Nd2PSb (P4/mmm)

Nd2PSb was built from La2AsSb (P4/mmm) by replacing As by P, then replacing La by Nd.

Structure relaxed by PBEsol in our DFT code. Relaxed separately: the machine-learned potential MACE-MPA-0.

Computing times, on virtual CPUs of a shared Intel Xeon server
Method | k-points | One run
PBEsol (our DFT code) | 9×9×6 | 81 s on 4 CPUs
HSE06+SOC (VASP) | 5×5×4 | not given
MACE-MPA-0 | n/a | 1 s on 1 CPU
One run is the wall time to compute the 4-atom cell from scratch, at fixed geometry with those k-points, plus any analysis of its bands, orbitals and charges, which differs between methods.

The formation energy's elemental references include orthorhombic P. PBEsol: Without U the 4f levels lie too near the Fermi level. The Fermi velocity is from interpolated bands, which at times puts it 10 to 20% too low. The density of states is a broadened average over interpolated bands, and can be 20% or more from the value at the Fermi level itself. Bulk Nd2PSb was computed with parallel spins. At its relaxed geometry under PBEsol, the lower of two antiparallel starts ends about 20 meV per magnetic atom lower, so the moment, gap and stability given are not the ground state's.

The crystal is tetragonal (P4/mmm). Its primitive cell in fractional coordinates:
a, b, c = 4.281, 4.281, 6.073 Å; α, β, γ = 90°, 90°, 90°
P 0.5 0.5 0
Sb 0 0 0.5
Nd 0 0 0
Nd 0.5 0.5 0.5

At 0 K, MACE-MPA-0 finds no imaginary vibration in a supercell of 32 atoms.

Formation energy (eV/atom): PBEsol gives −1.179, MACE-MPA-0 gives −1.276
Spin moment per atom (μB): PBEsol gives 1.51
Volume per atom (Å³): PBEsol gives 27.83, MACE-MPA-0 gives 29.30
Bulk modulus (GPa): MACE-MPA-0 gives 62
Density of states at E_F (states/eV per atom): PBEsol gives 1.93
Mean Fermi velocity (10⁵ m/s): PBEsol gives 0.5

It has no band gap in PBEsol, and the states at the Fermi level are mainly Nd f. In VASP, PBEsol gives a formation energy of −1.024 eV/atom and a density of states at E_F of 7.89 states/eV per atom. With 12×12×8 k-points in place of 9×9×6, PBEsol gives a density of states at E_F of 2.69 states/eV per atom. All-electron LDA (VWN) in the program FLEUR has no result, as it didn't converge within the allowed steps. The hybrid HSE06 in our DFT code has no result, as its electronic state failed the program's own checks.